Crystal record: Ti2V2WMo (C2/m)

Ti2V2WMo was derived from Zr2V2WMo (C2/m; itself made from ZrVW by substitution) by replacing Zr by Ti.

The geometry is from PBE (420 eV cutoff) under symmetry constraints. Values from the machine-learned potential SevenNet-0 follow a separate relaxation.

Computing times, on virtual CPUs of a shared Intel Xeon (Granite Rapids) server
Method | k-points | One run
PBE | 9×9×9 | 2.8 min on 1 CPU
r2SCAN | 9×9×9 | 2.6 min on 1 CPU
SevenNet-0 | n/a | under 1 s on 1 CPU
One run is the wall time to compute the 6-atom cell from scratch, at fixed geometry with those k-points, plus any analysis of its bands, orbitals and charges, which differs between methods.

The density of states is a broadened average over interpolated bands, and can be 20% or more from the value at the Fermi level itself.

Property | Method and value
Formation energy (eV/atom) | PBE gives −0.015, SevenNet-0 gives −0.106
Volume per atom (Å³) | PBE gives 15.99, SevenNet-0 gives 16.14
Bulk modulus (GPa) | PBE gives 178, SevenNet-0 gives 167
Density of states at E_F (states/eV per atom) | PBE gives 1.25
Shear modulus (GPa) | PBE gives 52, SevenNet-0 gives 30
Highest phonon at Γ (cm⁻¹) | PBE gives 369, SevenNet-0 gives 205

It has no band gap in PBE, and the states at the Fermi level are mainly Ti d and V d.

At 0 K, PBE finds no imaginary vibration at the zone centre.

{"space_group": "C2/m (No. 12)", "abc_angstrom": [8.781, 5.119, 5.19], "angles": [90, 124.63, 90], "sites": [["V", "4f", 0.25, 0.25, 0.5], ["Ti", "4i", 0.1248, 0, 0.8752], ["Mo", "2d", 0, 0.5, 0.5], ["W", "2b", 0, 0.5, 0]]}